Relaxed structures: Sr2Ag

Films of Sr2Ag were cut with (001) or (100) faces. Each has the bulk's composition, and bare surfaces. The in-plane lattice was held at the bulk's, and all atoms relaxed.

Sr2Ag (Pnma), relaxed in PBEsol:
{"group": "Pnma", "cell": {"a": 8.864, "b": 4.363, "c": 11.242}, "sites": [["Ag", "4c", 0.2034, 0.25, 0.3357], ["Sr", "4c", 0.0058, 0.25, 0.8143], ["Sr", "4c", 0.1685, 0.75, 0.5485]]}

Sr2Ag (Pnma), relaxed in r2SCAN+SOC:
{"group": "Pnma", "cell": {"a": 9.054, "b": 4.409, "c": 11.537}, "sites": [["Ag", "4c", 0.2009, 0.25, 0.3331], ["Sr", "4c", 0.0089, 0.25, 0.8117], ["Sr", "4c", 0.1728, 0.75, 0.5453]]}

The (001) surface of Sr2Ag (Pnma), 11.1 Å film, relaxed in r2SCAN:
12
Lattice="9.0583 0 0 0 4.4086 0 0 0 23.0045" pbc="T T F"
Sr 1.217 3.306 6.345
Sr 4.73 1.102 7.798
Ag 7.322 3.306 7.996
Ag 2.79 3.306 9.441
Sr 0.14 1.102 9.465
Sr 6.037 3.306 11.002
Sr 3.021 1.102 12.002
Sr 8.918 3.306 13.54
Ag 6.269 1.102 13.564
Ag 1.737 1.102 15.008
Sr 4.329 3.306 15.206
Sr 7.841 1.102 16.66

The (001) surface of Sr2Ag (Pnma), 11.1 Å film, relaxed in PBEsol:
12
Lattice="8.8633 0 0 0 4.3638 0 0 0 23.0045" pbc="T T F"
Sr 1.193 3.273 6.467
Sr 4.621 1.091 7.877
Ag 7.156 3.273 8.042
Sr 0.117 1.091 9.517
Ag 2.715 3.273 9.501
Sr 5.888 3.273 10.997
Sr 2.975 1.091 12.007
Ag 6.148 1.091 13.503
Sr 8.746 3.273 13.487
Ag 1.708 1.091 14.963
Sr 4.242 3.273 15.128
Sr 7.67 1.091 16.537

The (001) surface of Sr2Ag (Pnma), 11.1 Å film, relaxed in r2SCAN+SOC:
12
Lattice="9.0539 0 0 0 4.4096 0 0 0 23.0045" pbc="T T F"
Sr 1.217 3.307 6.346
Sr 4.73 1.102 7.798
Ag 7.319 3.307 7.999
Ag 2.791 3.307 9.442
Sr 0.141 1.102 9.465
Sr 6.034 3.307 11.003
Sr 3.02 1.102 12.002
Sr 8.913 3.307 13.54
Ag 6.263 1.102 13.563
Ag 1.734 1.102 15.006
Sr 4.324 3.307 15.206
Sr 7.837 1.102 16.658

The (100) surface of Sr2Ag (Pnma), 8.8 Å film, relaxed in r2SCAN:
12
Lattice="4.4086 0 0 0 11.5405 0 0 0 20.9829" pbc="T T F"
Sr 1.102 5.303 6.387
Ag 3.306 7.596 6.755
Sr 3.306 2.151 8.346
Sr 1.102 9.496 8.271
Sr 3.306 6.259 9.624
Ag 1.102 3.817 10.079
Ag 3.306 9.587 10.904
Sr 1.102 0.489 11.359
Sr 1.102 7.921 12.637
Sr 3.306 3.726 12.712
Ag 1.102 1.825 14.228
Sr 3.306 11.073 14.596

The (100) surface of Sr2Ag (Pnma), 8.8 Å film, relaxed in PBEsol:
12
Lattice="4.3638 0 0 0 11.2418 0 0 0 20.9829" pbc="T T F"
Sr 1.091 5.133 6.529
Ag 3.273 7.402 6.797
Sr 1.091 9.253 8.3
Sr 3.273 2.074 8.406
Sr 3.273 6.127 9.642
Ag 1.091 3.738 10.083
Ag 3.273 9.359 10.9
Sr 1.091 0.506 11.341
Sr 1.091 7.695 12.577
Sr 3.273 3.632 12.682
Ag 1.091 1.781 14.186
Sr 3.273 10.754 14.454

The (100) surface of Sr2Ag (Pnma), 8.8 Å film, relaxed in r2SCAN+SOC:
12
Lattice="4.4096 0 0 0 11.536 0 0 0 20.9829" pbc="T T F"
Sr 1.102 5.302 6.389
Ag 3.307 7.592 6.758
Sr 3.307 2.15 8.346
Sr 1.102 9.491 8.272
Sr 3.307 6.256 9.625
Ag 1.102 3.816 10.077
Ag 3.307 9.584 10.905
Sr 1.102 0.488 11.358
Sr 1.102 7.918 12.637
Sr 3.307 3.723 12.71
Ag 1.102 1.824 14.225
Sr 3.307 11.07 14.594
